Computed properties of Au3SiTe4 (I-42m)

This crystal was derived from Cu3SiTe4 (I-42m) by replacing Cu by Au.

How was it computed?
We optimised the atoms and lattice with plane-wave PBEsol in VASP, keeping the symmetry. For comparison we relaxed it with the machine-learned potential PET-OMat-S.

Computing times, on virtual CPUs of a shared Intel Xeon server
Method | k-points | One run
PBEsol (VASP) | 8×8×8 | not given
r2SCAN (GPAW) | 8×8×8 | 6.6 min on 8 CPUs
TM (VASP) | 8×8×8 | not given
HSE06 (VASP) | 6×6×6 | not given
PET-OMat-S | n/a | under 1 s on 1 CPU
One run is the wall time to compute the 8-atom cell from scratch, at fixed geometry with those k-points, plus any analysis of its bands, orbitals and charges, which differs between methods. HSE06 (VASP) takes its exact exchange from every second k-point along each axis.

The density of states is a broadened average over interpolated bands, and can be 20% or more from the value at the Fermi level itself.

Where are the atoms?
The crystal is tetragonal (I-42m). Its primitive cell in extended XYZ format, in Å:
8
Lattice="-3.0613 3.0613 6.1696 3.0613 -3.0613 6.1696 3.0613 3.0613 -6.1696" pbc="T T T"
Si 0 0 6.17
Au 0 0 0
Au 3.061 0 3.085
Au 0 3.061 3.085
Te -1.48 1.48 7.676
Te 1.48 1.48 4.663
Te 1.48 -1.48 7.676
Te 1.581 1.581 -1.506

What is known of its stability?
At 0 K, PET-OMat-S finds no imaginary vibration in a supercell of 64 atoms.

What does the calculation predict?
Property | Method and value
Formation energy (eV/atom) | PBEsol gives 0.001, PET-OMat-S gives −0.061
Volume per atom (Å³) | PBEsol gives 28.91, PET-OMat-S gives 30.37
Bulk modulus (GPa) | PET-OMat-S gives 52
Density of states at E_F (states/eV per atom) | PBEsol gives 0.48

It has no band gap in PBEsol, and the states at the Fermi level are mainly Te p and Au d. It has none in HSE06 either. In Quantum ESPRESSO, PBEsol gives a formation energy of 0.044 eV/atom.